Relaxed structures: WNi4

In WNi4, every Ni atom was replaced by Co, Cu, Pd or Pt. Each began in the structure of WNi4, and the atoms and the lattice relaxed within its symmetry.

WNi4 (I4/m), relaxed in PBEsol:
{"group": "I4/m", "cell": {"a": 5.667, "c": 3.51}, "sites": [["Ni", "8h", 0.0995, 0.6989, 0.5], ["W", "2a", 0, 0, 0]]}

WCu4 (I4/m), relaxed in PBEsol:
{"group": "I4/m", "cell": {"a": 5.639, "c": 3.856}, "sites": [["Cu", "8h", 0.0909, 0.6998, 0.5], ["W", "2a", 0, 0, 0]]}

WPd4 (I4/m), relaxed in PBEsol:
{"group": "I4/m", "cell": {"a": 6.166, "c": 3.821}, "sites": [["Pd", "8h", 0.1021, 0.7055, 0.5], ["W", "2a", 0, 0, 0]]}

WPt4 (I4/m), relaxed in PBEsol:
{"group": "I4/m", "cell": {"a": 6.212, "c": 3.887}, "sites": [["Pt", "8h", 0.1029, 0.7054, 0.5], ["W", "2a", 0, 0, 0]]}

WPd4 (I4/m), held on the lattice of WNi4, relaxed in PBEsol:
{"group": "I4/m", "cell": {"a": 5.667, "c": 3.51}, "sites": [["Pd", "8h", 0.1007, 0.7019, 0.5], ["W", "2a", 0, 0, 0]]}
